Relaxed structures: CaPt4Ga6

In CaPt4Ga6, one Pt atom in 12 (10-fold site) was replaced by Ni, Pd or Ag. All runs used one cell of 33 atoms, in which the atoms and the lattice relaxed.

Ni substituting for Pt (10-fold site) in CaPt4Ga6 (P-6m2), 1 in 12, relaxed in r2SCAN:
33
Lattice="-3.6625 6.3725 3.949 -3.6878 -6.3875 3.9496 7.35 0.0145 3.949" pbc="T T T"
Ca 0.002 0 0.033
Ca 0.002 -0.001 3.949
Ga 3.771 0.415 3.916
Ga -1.518 -3.418 3.96
Ga -2.189 3.014 3.954
Pt -1.413 -5.097 5.948
Ni 1.329 -5.026 5.924
Ga 3.555 -3.971 5.921
Ga -3.669 -3.91 5.938
Pt 0.019 -2.616 5.9
Ga -2.137 -1.255 5.91
Ga -5.231 -1.238 5.924
Ga 2.146 -1.231 5.907
Ga 5.195 -1.235 5.936
Pt -5.141 1.281 5.938
Pt -2.234 1.279 5.9
Pt 2.243 1.305 5.887
Pt 5.125 1.309 5.948
Ga 0.004 2.491 5.911
Pt 3.67 3.826 5.909
Ga -1.524 5.129 5.94
Ga 1.554 5.279 5.926
Pt -3.671 3.777 5.961
Ga 1.476 -3.475 7.861
Ga -1.487 -3.364 7.888
Pt -3.682 -2.095 7.898
Pt 3.635 -2.138 7.899
Ca 0 -0.002 7.865
Ga -3.604 0.444 7.936
Ga 3.645 0.403 7.893
Ga -2.137 2.899 7.931
Ga 2.223 2.974 7.898
Pt 0.039 4.235 7.898

Ni substituting for Pt (10-fold site) in CaPt4Ga6 (P-6m2), 1 in 12, relaxed in PBEsol:
33
Lattice="-3.6545 6.3505 3.9308 -3.6726 -6.3611 3.9311 7.3269 0.0104 3.9308" pbc="T T T"
Ca 0.002 0 0.033
Ga -1.511 -3.403 3.942
Ca 0.002 -0.001 3.931
Ga 3.755 0.415 3.898
Ga -2.186 3.003 3.936
Pt -1.405 -5.074 5.92
Ni 1.332 -5.01 5.896
Ga 3.552 -3.961 5.894
Ga -3.656 -3.894 5.912
Pt 0.019 -2.607 5.873
Ga -5.212 -1.231 5.896
Ga -2.129 -1.248 5.881
Ga 2.137 -1.227 5.877
Ga 5.182 -1.235 5.909
Pt -5.12 1.281 5.91
Pt -2.229 1.278 5.873
Pt 2.24 1.3 5.86
Pt 5.105 1.302 5.92
Ga 0.006 2.48 5.883
Pt -3.661 3.76 5.933
Pt 3.657 3.804 5.882
Ga -1.523 5.113 5.915
Ga 1.552 5.254 5.899
Ga 1.468 -3.459 7.825
Ca 0.001 -0.002 7.828
Ga -1.481 -3.351 7.851
Pt -3.668 -2.083 7.863
Pt 3.624 -2.133 7.86
Ga -3.598 0.447 7.899
Ga 3.633 0.402 7.857
Ga -2.137 2.891 7.895
Ga 2.213 2.963 7.862
Pt 0.035 4.22 7.862

Ni substituting for Pt (10-fold site) in CaPt4Ga6 (P-6m2), 1 in 12, relaxed in HSE06:
33
Lattice="-3.6605 6.3548 3.989 -3.6733 -6.3623 3.9893 7.3337 0.0073 3.989" pbc="T T T"
Ca 0.005 -0.001 0.033
Ga -1.504 -3.411 4.002
Ca 0.003 -0.002 3.989
Ga 3.75 0.417 3.96
Ga -2.193 3 3.996
Pt 2.244 1.306 5.948
Pt -1.394 -5.075 6.009
Ni 1.326 -5.007 5.984
Ga -3.657 -3.883 5.995
Ga 3.561 -3.944 5.981
Pt 0.024 -2.618 5.958
Ga -2.139 -1.254 5.973
Ga -5.207 -1.235 5.984
Ga 2.155 -1.234 5.971
Ga 5.175 -1.241 5.993
Pt -5.119 1.288 5.995
Pt -2.242 1.285 5.964
Pt 5.1 1.307 6.003
Ga 0.002 2.494 5.974
Pt -3.669 3.758 6.019
Pt 3.659 3.796 5.972
Ga -1.514 5.106 5.996
Ga 1.536 5.243 5.986
Ga 1.461 -3.458 7.942
Ca 0.003 -0.004 7.945
Ga -1.471 -3.354 7.966
Pt -3.669 -2.083 7.976
Pt 3.63 -2.136 7.981
Ga 3.639 0.406 7.972
Ga -3.608 0.456 8.015
Ga -2.147 2.899 8.008
Ga 2.223 2.958 7.978
Pt 0.038 4.22 7.978

Pd substituting for Pt (10-fold site) in CaPt4Ga6 (P-6m2), 1 in 12, relaxed in r2SCAN:
33
Lattice="-3.7283 6.4205 3.9327 -3.6957 -6.4012 3.9318 7.4245 -0.0186 3.9327" pbc="T T T"
Ga -1.499 -3.398 3.932
Ga 1.499 -3.392 3.934
Pt -3.701 -2.12 3.934
Pt 3.713 -2.143 3.932
Ca 0.002 -0.001 3.932
Ga -3.696 0.42 3.933
Ga 3.688 0.398 3.93
Ga -2.212 2.991 3.932
Ga 2.194 2.997 3.933
Pt -0.014 4.266 3.93
Ca -3.711 6.413 3.938
Pt -1.442 -5.111 5.896
Pd 1.454 -5.107 5.898
Ga -3.698 -3.923 5.894
Ga 3.727 -3.937 5.9
Pt 0.01 -2.596 5.9
Ga 5.279 -1.258 5.894
Ga -5.262 -1.229 5.898
Ga -2.147 -1.237 5.902
Ga 2.163 -1.247 5.896
Pt -5.169 1.312 5.89
Pt -2.254 1.305 5.922
Pt 2.251 1.294 5.91
Pt 5.168 1.281 5.875
Ga 0.001 2.479 5.903
Pt -3.723 3.824 5.888
Pt 3.704 3.802 5.908
Ga -1.567 5.171 5.901
Ga 1.545 5.162 5.897
Ga 1.507 -3.39 7.862
Ca 0.015 -0.011 7.86
Ga -3.734 0.41 7.867
Ga 2.187 3.006 7.865

Pd substituting for Pt (10-fold site) in CaPt4Ga6 (P-6m2), 1 in 12, relaxed in PBEsol:
33
Lattice="-3.7128 6.397 3.915 -3.6831 -6.3793 3.914 7.3964 -0.0169 3.915" pbc="T T T"
Ga -1.493 -3.388 3.914
Ga 1.494 -3.387 3.919
Pt -3.691 -2.115 3.917
Pt 3.7 -2.136 3.915
Ca 0.002 -0.001 3.915
Ga -3.686 0.42 3.915
Ga 3.681 0.401 3.91
Ga -2.206 2.983 3.914
Ga 2.188 2.988 3.915
Pt -0.014 4.254 3.913
Ca -3.695 6.389 3.921
Pt -1.435 -5.091 5.871
Pd 1.445 -5.087 5.872
Ga -3.686 -3.912 5.868
Ga 3.709 -3.928 5.874
Pt 0.009 -2.59 5.872
Ga 5.26 -1.251 5.868
Ga -5.245 -1.224 5.872
Ga -2.138 -1.231 5.875
Ga 2.153 -1.24 5.869
Pt -5.147 1.309 5.865
Pt -2.249 1.302 5.892
Pt 2.247 1.292 5.88
Pt 5.145 1.28 5.852
Ga 0.001 2.468 5.876
Pt -3.708 3.806 5.864
Pt 3.69 3.787 5.879
Ga 1.543 5.15 5.87
Ga -1.562 5.153 5.875
Ga 1.498 -3.386 7.824
Ca 0.016 -0.011 7.823
Ga -3.714 0.413 7.834
Ga 2.183 2.993 7.83

Pd substituting for Pt (10-fold site) in CaPt4Ga6 (P-6m2), 1 in 12, relaxed in HSE06:
33
Lattice="-3.7222 6.4045 3.9722 -3.6835 -6.3799 3.9687 7.4075 -0.0213 3.9722" pbc="T T T"
Ga -1.482 -3.387 3.969
Ga 1.484 -3.382 3.972
Pt -3.691 -2.114 3.97
Pt 3.7 -2.135 3.971
Ca 0.005 -0.002 3.971
Ga -3.685 0.43 3.973
Ga 3.673 0.408 3.97
Ga -2.214 2.978 3.969
Ga 2.194 2.979 3.973
Pt -0.014 4.255 3.972
Ca -3.701 6.397 3.977
Ga 5.261 -1.261 5.95
Pt -5.145 1.317 5.946
Pt 5.144 1.282 5.931
Pt -3.716 3.805 5.94
Pt -1.428 -5.089 5.951
Pd 1.452 -5.09 5.955
Ga -3.688 -3.897 5.954
Ga 3.729 -3.911 5.957
Pt 0.011 -2.597 5.96
Ga -5.236 -1.229 5.955
Ga -2.151 -1.235 5.957
Ga 2.168 -1.248 5.954
Pt -2.259 1.311 5.983
Pt 2.256 1.296 5.974
Ga 0.001 2.481 5.965
Pt 3.695 3.778 5.968
Ga 1.53 5.133 5.957
Ga -1.556 5.153 5.96
Ga 1.494 -3.38 7.938
Ca 0.018 -0.012 7.937
Ga -3.73 0.423 7.945
Ga 2.186 2.995 7.943

Ag substituting for Pt (10-fold site) in CaPt4Ga6 (P-6m2), 1 in 12, relaxed in r2SCAN:
33
Lattice="-3.7583 6.4656 3.9106 -3.7187 -6.441 3.9079 7.4785 -0.022 3.9106" pbc="T T T"
Ga -1.486 -3.407 3.901
Ga 1.478 -3.306 3.871
Pt 3.726 -2.15 3.91
Pt -3.69 -2.108 3.917
Ca -0.004 0.003 3.91
Ga -3.661 0.431 3.91
Ga 3.603 0.375 3.949
Ga -2.203 2.956 3.91
Ga 2.209 2.993 3.918
Pt -0.018 4.251 3.903
Pt -1.451 -5.151 5.847
Ga -3.722 -3.964 5.843
Ga 5.334 -1.248 5.844
Pt -5.195 1.321 5.824
Pt 5.206 1.286 5.786
Pt -3.755 3.871 5.805
Ag 1.484 -5.149 5.864
Ga 3.826 -3.916 5.868
Pt 0.017 -2.607 5.881
Ga 2.168 -1.257 5.88
Ga -5.293 -1.237 5.864
Ga -2.146 -1.234 5.884
Pt -2.268 1.316 5.944
Pt 2.25 1.297 5.925
Ga -0.01 2.472 5.886
Pt 3.738 3.818 5.906
Ga 1.547 5.111 5.862
Ga -1.585 5.218 5.85
Ca -7.447 0.018 7.81
Ca 0.022 -0.021 7.828
Ga -3.838 0.356 7.784
Ga 2.177 3.04 7.82
Ga 1.533 -3.316 7.854

Ag substituting for Pt (10-fold site) in CaPt4Ga6 (P-6m2), 1 in 12, relaxed in PBEsol:
33
Lattice="-3.7369 6.4396 3.8928 -3.7074 -6.4214 3.8908 7.4453 -0.0164 3.8928" pbc="T T T"
Ga -1.483 -3.401 3.884
Ga 1.476 -3.313 3.861
Pt -3.68 -2.106 3.898
Pt 3.712 -2.142 3.892
Ca -0.004 0.003 3.892
Ga -3.653 0.427 3.892
Ga 3.607 0.379 3.923
Ga -2.196 2.951 3.893
Ga 2.205 2.986 3.901
Pt -0.015 4.241 3.886
Pt -1.448 -5.131 5.823
Ag 1.468 -5.128 5.838
Ga -3.709 -3.952 5.817
Ga 3.794 -3.907 5.841
Ga -5.274 -1.235 5.838
Ga 5.307 -1.238 5.819
Pt -5.172 1.314 5.803
Pt 5.18 1.289 5.767
Pt -3.737 3.848 5.786
Ga 1.544 5.109 5.836
Ga -1.577 5.195 5.824
Pt 0.013 -2.601 5.853
Ga -2.139 -1.232 5.858
Ga 2.158 -1.247 5.853
Pt -2.263 1.311 5.91
Pt 2.245 1.297 5.892
Ga -0.011 2.464 5.858
Pt 3.722 3.806 5.875
Ga 1.523 -3.32 7.812
Ca -7.415 0.011 7.779
Ca 0.022 -0.021 7.789
Ga -3.807 0.361 7.756
Ga 2.177 3.026 7.785

Ag substituting for Pt (10-fold site) in CaPt4Ga6 (P-6m2), 1 in 12, relaxed in HSE06:
33
Lattice="-3.7625 6.4542 3.9454 -3.7069 -6.4206 3.9428 7.4708 -0.0313 3.9454" pbc="T T T"
Ga -1.472 -3.395 3.938
Ga 1.465 -3.293 3.905
Pt -3.68 -2.097 3.948
Pt 3.721 -2.147 3.945
Ca -0.001 0.002 3.945
Ga -3.657 0.444 3.945
Ga -2.212 2.946 3.944
Pt -0.023 4.237 3.941
Ga 3.585 0.38 3.984
Ga 2.205 2.974 3.951
Pt 5.188 1.28 5.834
Pt -1.438 -5.131 5.894
Ag 1.49 -5.14 5.916
Ga -3.714 -3.938 5.895
Ga 3.84 -3.891 5.919
Pt 0.018 -2.609 5.938
Ga 2.175 -1.261 5.932
Ga 5.326 -1.255 5.893
Ga -5.27 -1.236 5.916
Ga -2.153 -1.234 5.936
Pt -5.179 1.33 5.875
Ga -0.012 2.471 5.941
Pt -3.757 3.854 5.852
Ga 1.529 5.076 5.916
Ga -1.582 5.203 5.902
Pt -2.276 1.323 6
Pt 2.255 1.297 5.982
Pt 3.73 3.791 5.96
Ga 1.524 -3.306 7.926
Ca -7.433 0.025 7.878
Ca 0.027 -0.026 7.899
Ga -3.843 0.369 7.851
Ga 2.175 3.027 7.89
